Relaxed structures: TaW3Si8

Films of TaW3Si8 with (010) faces were cut to different thicknesses. Each has the bulk's composition, and bare surfaces. Indices refer to the conventional cell of the ordered crystal (Cmmm). On the tetragonal axes of the simpler crystal in which Ta and W aren't told apart, (010) is of the type {001}. The in-plane lattice was held at the bulk's, and all atoms relaxed.

The (010) surface of TaW3Si8 (Cmmm), 3.9 Å film, relaxed in PBEsol (GPAW):
12
Lattice="9.0988 0 0 0 4.557 0 0 0 15.6318" pbc="T T F"
Si 0 0 6.575
Si 4.549 0 6.583
Si 2.211 2.279 6.582
Si 6.888 2.279 6.582
W 2.239 0 7.816
W 6.859 0 7.816
W 0 2.279 7.816
Ta 4.549 2.279 7.816
Si 4.549 0 9.049
Si 2.211 2.279 9.049
Si 6.888 2.279 9.049
Si 0 0 9.056

The (010) surface of TaW3Si8 (Cmmm), 7.9 Å film, relaxed in PBEsol (GPAW):
24
Lattice="9.0988 0 0 0 4.557 0 0 0 19.5793" pbc="T T F"
Si 0 0 6.574
Si 4.549 0 6.553
Si 2.185 2.279 6.637
Si 6.914 2.279 6.637
Ta 4.549 2.279 7.689
W 2.258 0 7.895
W 6.841 0 7.895
W 0 2.279 7.866
Si 0 0 9.145
Si 4.549 0 9.132
Si 2.266 2.279 9.158
Si 6.833 2.279 9.158
Si 2.266 0 10.422
Si 6.833 0 10.422
Si 0 2.279 10.434
Si 4.549 2.279 10.447
W 0 0 11.713
W 2.258 2.279 11.685
W 6.841 2.279 11.685
Ta 4.549 0 11.89
Si 2.185 0 12.942
Si 6.914 0 12.942
Si 0 2.279 13.005
Si 4.549 2.279 13.027

The (010) surface of TaW3Si8 (Cmmm), 11.8 Å film, relaxed in PBEsol (GPAW):
36
Lattice="9.0988 0 0 0 4.557 0 0 0 23.5269" pbc="T T F"
Si 4.549 0 6.534
Si 0 0 6.597
Si 2.149 2.279 6.608
Si 6.95 2.279 6.608
Ta 4.549 2.279 7.624
W 2.242 0 7.885
W 6.856 0 7.885
W 0 2.279 7.89
Si 4.549 0 9.101
Si 2.284 2.279 9.135
Si 6.815 2.279 9.135
Si 0 0 9.151
Si 2.254 0 10.437
Si 6.845 0 10.437
Si 4.549 2.279 10.42
Si 0 2.279 10.456
W 0 0 11.763
Ta 4.549 0 11.763
W 2.289 2.279 11.763
W 6.809 2.279 11.763
Si 2.254 0 13.09
Si 6.845 0 13.09
Si 0 2.279 13.07
Si 4.549 2.279 13.107
Si 0 0 14.375
Si 4.549 0 14.426
Si 2.284 2.279 14.392
Si 6.815 2.279 14.392
W 2.242 0 15.642
W 6.856 0 15.642
W 0 2.279 15.636
Ta 4.549 2.279 15.903
Si 0 0 16.929
Si 2.149 2.279 16.919
Si 6.95 2.279 16.919
Si 4.549 0 16.993
